ZnPb2SnS4 (Cmmm)

ZnPb2SnS4 was derived from MgPb2SnS4 (Cmmm; itself made from PbS by substitution) by replacing Mg by Zn.

We optimised the atoms and lattice with plane-wave r2SCAN in VASP, keeping the symmetry. We then ran the hybrid HSE06 (VASP) on the result. For comparison we relaxed it with PBEsol (VASP) and the machine-learned potential SevenNet-0.

Computing times, on virtual CPUs of a shared AMD EPYC server
Method | k-points | One run
r2SCAN (VASP) | 6×6×10 | 4 min on 8 CPUs
PBEsol (VASP) | 6×6×10 | 3.4 min on 2 CPUs
r2SCAN+rVV10 (VASP) | 6×6×10 | 3.4 min on 16 CPUs
HSE06 (VASP) | 4×4×6 | 43 min on 16 CPUs
SevenNet-0 | n/a | under 1 s on 1 CPU
One run is the wall time to compute the 8-atom cell from scratch, at fixed geometry with those k-points, plus any analysis of its bands, orbitals and charges, which differs between methods.

A machine-learned potential finds that this structure, once disturbed, distorts and gains at least 81 meV per atom. Spin-orbit coupling is left out of the properties listed below, though the crystal holds Pb. The formation energy's elemental references include the S8 molecule. Optical values are for the mean permittivity over polarisations, from direct transitions, broadened by 0.1 eV or more, and lack excitons, local fields and phonons. They have a k-mesh of their own (10×10×14), which can leave them a few per cent off. The onset of absorption is not the band gap. In tests on known crystals, it was typically 23% too low in PBEsol and 8% too low in r2SCAN. In tests on known crystals, the index and extinction at 193 nm were typically 0.1 off, and at times 0.6. A method whose gap is too narrow can find absorption in a crystal that is really transparent at that wavelength.

The crystal is orthorhombic (Cmmm). Its primitive cell in POSCAR format:
ZnPb2SnS4
1.0
4.0916 -5.6872 0
4.0916 5.6872 0
0 0 4.1339
Zn S Sn Pb
1 4 1 2
Direct
0 0 0.5
0.7489 0.7489 0
0.2119 0.7881 0.5
0.7881 0.2119 0.5
0.2511 0.2511 0
0.5 0.5 0.5
0 0.5 0
0.5 0 0

Property | Method and value
Band gap (eV) | r2SCAN gives 0.17, HSE06 gives 0.49, PBEsol gives 0.00
Formation energy (eV/atom) | r2SCAN gives −0.503, PBEsol gives −0.430, SevenNet-0 gives −0.439
Volume per atom (Å³) | r2SCAN gives 24.05, PBEsol gives 23.03, SevenNet-0 gives 24.85
Onset of strong absorption (10 per μm), in eV | r2SCAN gives 1.53
Reflectance at 589 nm (%) | r2SCAN gives 43.6, PBEsol gives 46.3
Refractive index at 589 nm | r2SCAN gives 4.50, PBEsol gives 4.58
Extinction coefficient at 193 nm | r2SCAN gives 1.87, PBEsol gives 1.73
Bulk modulus (GPa) | SevenNet-0 gives 39

At 0 K, SevenNet-0 finds it unstable, with imaginary vibration at the zone centre (down to 143i cm⁻¹).